CoInNi (P3m1)

CoInNi was built from CoAgCu (P3m1; itself made from Ag by substitution) by replacing Cu by Ni, then replacing Ag by In.

Method
We optimised the atoms and lattice with plane-wave PBEsol in VASP, keeping the symmetry. For comparison we relaxed it with the machine-learned potential MACE-MPA-0 and rSCAN (GPAW).

Computing times, on virtual CPUs of a shared server
Method | k-points | One run
PBEsol (VASP) | 16×16×3 | not given
rSCAN (GPAW) | 16×16×3 | 12 min on 8 CPUs
MACE-MPA-0 | n/a | under 1 s on 1 CPU
One run is the wall time to compute the 6-atom cell from scratch, at fixed geometry with those k-points, plus any analysis of its bands, orbitals and charges, which differs between methods.

A machine-learned potential finds that this structure, once disturbed, distorts and gains at least 248 meV per atom. The density of states is a broadened average over interpolated bands, and can be 20% or more from the value at the Fermi level itself. Bulk CoInNi was computed with one antiparallel order, which can lower its symmetry. At its relaxed geometry under PBEsol, the parallel order ends within 15 meV per magnetic atom, so the true order is left open.

Structure
The crystal is trigonal (P3m1). Its 6-atom cell in POSCAR format:
CoInNi
1.0
0 2.4586 1.4195
0 -2.4586 1.4195
12.0467 0 0
Co Ni In
2 2 2
Direct
0 0 0.0109
0 0 0.5109
0.6667 0.3333 0.1567
0.6667 0.3333 0.6567
0.3333 0.6667 0.3324
0.3333 0.6667 0.8324

Properties
Method | Formation energy (eV/atom) | Volume per atom (Å³) | Bulk modulus (GPa) | Density of states within 0.4 eV of E_F (states/eV per atom)
PBEsol | 0.362 | 14.01 | n/a | 1.22
MACE-MPA-0 | 0.357 | 14.75 | 112 | n/a
rSCAN | n/a | 14.62 | n/a | 0.84

It has no band gap in PBEsol, and the states at the Fermi level are mainly Co d and Ni d.

Stability
At 0 K, MACE-MPA-0 finds it unstable, with imaginary vibration in a supercell of 24 atoms (down to 87i cm⁻¹). In PBEsol it is unstable against its elements.